Computed properties of ZrRuZn2 (P4/mmm)

This crystal was modelled from ZrRuAu2 (P4/mmm) by replacing Au by Zn.

The geometry is from r2SCAN (our DFT code, 500 eV cutoff) under symmetry constraints. Values from PBEsol (our DFT code) follow a separate relaxation.

Computing times, on virtual CPUs of a shared AMD EPYC server
Method | k-points | One run
r2SCAN (our DFT code) | 9×9×8 | 32 s on 1 CPU
PBEsol (our DFT code) | 9×9×8 | 19 s on 1 CPU
OFR2 (VASP) | 9×9×8 | not given
r2SCAN+SOC (our DFT code) | 9×9×8 | 57 s on 1 CPU
HSE06 (our DFT code) | 7×7×7 | 40 s on 2 CPUs
PBEsol+DMFT (w2dynamics) | 14×14×12 | not given
One run is the wall time to compute the 4-atom cell from scratch, at fixed geometry with those k-points, plus any analysis of its bands, orbitals and charges, which differs between methods. DMFT's k-points and times are for primitive cells, which can have fewer atoms, and one run covers its bands and all the iterations of its loop.

The plasma energy is the unscreened one, from the bands' slopes on the Fermi surface, which was sampled on a fine grid of its own, and not on the k-mesh. It is not the plasmon's energy, which is shifted by transitions between bands. Among metals that have been measured, Drude fits to optical data mostly come within 10% of such values for simple and noble metals. They are up to about 40% lower for transition metals and their compounds, and lower still for strongly correlated ones. The mean over directions is a root mean square. The product ρλ of resistivity and mean free path follows from the Fermi surface alone, which was sampled on a fine grid of its own, and not on the k-mesh. It assumes one mean free path λ for all electrons, and gives neither ρ nor λ by itself. The smaller it is, the less resistivity a thin film's or wire's surfaces add. As a guide to real films it is rough: among metals that have been measured, fits to resistivity against thickness match it for some, and are larger for most, at times tenfold. The mean over directions is a harmonic one, and can be far from the value in any one direction: here the values in the basal plane and along c differ by a factor of up to 1.7.

data_ZrRuZn2
_symmetry_space_group_name_H-M 'P4/mmm'
_symmetry_Int_Tables_number 123
_cell_length_a 3.782
_cell_length_b 3.782
_cell_length_c 4.392
_cell_angle_alpha 90
_cell_angle_beta 90
_cell_angle_gamma 90
loop_
_atom_site_label
_atom_site_fract_x
_atom_site_fract_y
_atom_site_fract_z
Zr1 0 0 0
Ru1 0.5 0.5 0
Zn1 0 0.5 0.5

Formation energy (eV/atom): r2SCAN gives −0.282, PBEsol gives −0.242
Volume per atom (Å³): r2SCAN gives 15.70, PBEsol gives 15.38
Drude plasma energy (mean over directions), in eV: r2SCAN gives 5.88, PBEsol gives 5.83
Resistivity times mean free path, ρλ (mean over directions), in 10⁻¹⁶ Ω m²: r2SCAN gives 9.3, PBEsol gives 9.0

It has no band gap in r2SCAN, and the states at the Fermi level are mainly Ru d and Zr d. It has none in HSE06 either. Dynamical mean-field theory (PBEsol+DMFT in w2dynamics; U = 4.7 eV and J = 0.62 eV on Ru d) describes the paramagnet at 600 K. Such results depend on U and J. The paramagnet is a Fermi liquid. It has a mass enhancement of 1.1 and no large unscreened d moment.

At 0 K, PBEsol in the program Quantum ESPRESSO finds no imaginary vibration at the zone centre, though the machine-learned potential PET-OMat-S finds it unstable, with imaginary vibration in a supercell of 32 atoms (down to 49i cm⁻¹).